Cubic CsRbCd2F6 from first principles

This crystal was modelled from CsCdF3 (Pm-3m) by replacing 50% of the Cs by Rb in an ordered pattern.

The geometry is from PBE (VASP, 520 eV cutoff) under symmetry constraints. Single-point runs followed with the hybrid HSE06@PBE (GPAW). Values from the machine-learned potential PET-MAD-S 1.6 follow a separate relaxation.

Computing times, on virtual CPUs of a shared server
Method | k-points | One run
PBE (VASP) | 5×5×5 | not given
rSCAN (Quantum ESPRESSO) | 5×5×5 | 6.3 min on 6 CPUs
HSE06@PBE (GPAW) | 3×3×3 | not given
PET-MAD-S 1.6 | n/a | 1.1 s on 1 CPU
One run is the wall time to compute the 10-atom cell from scratch, at fixed geometry with those k-points, plus any analysis of its bands, orbitals and charges, which differs between methods.

The crystal is cubic (Fm-3m). Its primitive cell in JSON:
{"lattice_angstrom": [[4.5328, 0.0, -4.5328], [4.5328, -4.5328, 0.0], [-4.5328, 0.0, -4.5328]], "species": ["F", "F", "F", "F", "F", "F", "Cd", "Cd", "Rb", "Cs"], "fractional": [[0.0, 0.5, 0.5], [0.5, 0.5, 0.0], [0.0, 0.0, 0.5], [0.5, 0.0, 0.0], [0.5, 0.5, 0.5], [0.0, 0.5, 0.0], [0.25, 0.5, 0.25], [0.75, 0.5, 0.75], [0.0, 0.0, 0.0], [0.5, 0.0, 0.5]]}

Cd has 6 F at 2.27 Å.

At 0 K, PBE finds no imaginary vibration at the zone centre, though PBE in the program Quantum ESPRESSO finds a vibration that is very soft or unstable.

Property | Method and value
Band gap (eV) | PBE gives 3.19, HSE06@PBE gives 5.10
Formation energy (eV/atom) | PBE gives −2.445, PET-MAD-S 1.6 gives −2.743
Volume per atom (Å³) | PBE gives 18.63, PET-MAD-S 1.6 gives 17.53
Mean static permittivity | PBE gives 13.1
Bulk modulus (GPa) | PBE gives 54, PET-MAD-S 1.6 gives 63
Harmonic-mean electron mass (m_e) | PBE gives 0.420

In PBE the gap is direct in this ordered cell; the valence edge is mainly F p and Cd d.